Mg6Eu2YNi9 (P6/mmm)

The starting structure is that of YNi3Ga2 (P6/mmm), with the Y on one of its sites replaced by Eu, and Ga replaced by Mg.

VASP relaxed the atoms and the lattice in PBE+U, with PBE PAW potentials (Mg, Ni_pv, Y_sv, Eu), a 520 eV cutoff, Gaussian smearing of 0.1 eV, U = 6 eV on Eu f and 3×3×7 k-points along the computed cell's own vectors. The spins are collinear and spin–orbit coupling is left out, so no moment has an orbital part. An atom's moment is the part within a sphere round it, so the atoms' moments needn't add up to the cell's. In a test, a search of spin orders like the one below ended with antiparallel spins for three in four known antiferromagnets, and with parallel ones for seven in eight ferromagnets.

Computing times, on virtual CPUs of a shared Intel Xeon server
Method | k-points | Work | Runs | Total CPU time
PBE+U (VASP) | 3×3×7 | 1 cell of 18 atoms, relaxed | 4 | 16 h
A total includes any relaxation, mostly from another method's geometry, and further runs for band edges, spin states, other properties or references, whose cells and meshes can differ.

The PBE+U formation energy is against the pure elements, each relaxed by the same method, and has no fitted corrections. In a test on known compounds, such values lay typically 0.05 eV per atom from measured enthalpies, and over 0.18 in one case of ten. It doesn't show whether the crystal is stable against other compounds.

Property | Method and value
Net spin moment of the 18-atom cell | PBE+U gives 14.22 μB
Formation energy | PBE+U gives −0.153 eV/atom
Volume | PBE+U gives 17.09 Å³ per atom

In PBE+U the state given has parallel spins, and no gap or one of under 0.1 eV. Its spins started with sizes of 1.5 μB on Ni and 7 μB on Eu. The crystal was first relaxed from a start with the spin of Eu opposed to those of the 3d metals, and two other patterns of signs were then tried at that geometry. The first state is the one given. The nearest other had antiparallel spins that cancel, and lay 5 meV per atom of Eu above it. So small a difference leaves the true order open. The relaxation kept the symmetry of the atoms and their starting spins. Any distortions of under 0.02 Å were then averaged out.

The crystal is hexagonal (P6/mmm). Its 18-atom cell in fractional coordinates:
a, b, c = 9.221, 9.221, 4.177 Å; α, β, γ = 90°, 90°, 120°
Mg 0.3141 0.3141 0.5
Mg 0.6859 0 0.5
Mg 0.6859 0.6859 0.5
Mg 0 0.3141 0.5
Mg 0 0.6859 0.5
Mg 0.3141 0 0.5
Ni 0.1812 0.3623 0
Ni 0.8188 0.6377 0
Ni 0.1812 0.8188 0
Ni 0.6377 0.8188 0
Ni 0.3623 0.1812 0
Ni 0.8188 0.1812 0
Ni 0.5 0 0
Ni 0 0.5 0
Ni 0.5 0.5 0
Y 0 0 0
Eu 0.3333 0.6667 0.5
Eu 0.6667 0.3333 0.5

Spin moments in μB, in the same order of atoms:
PBE+U: 0.00 0.00 0.00 0.00 0.00 0.00 −0.03 −0.03 −0.03 −0.03 −0.03 −0.03 −0.05 −0.05 −0.05 0.02 6.73 6.73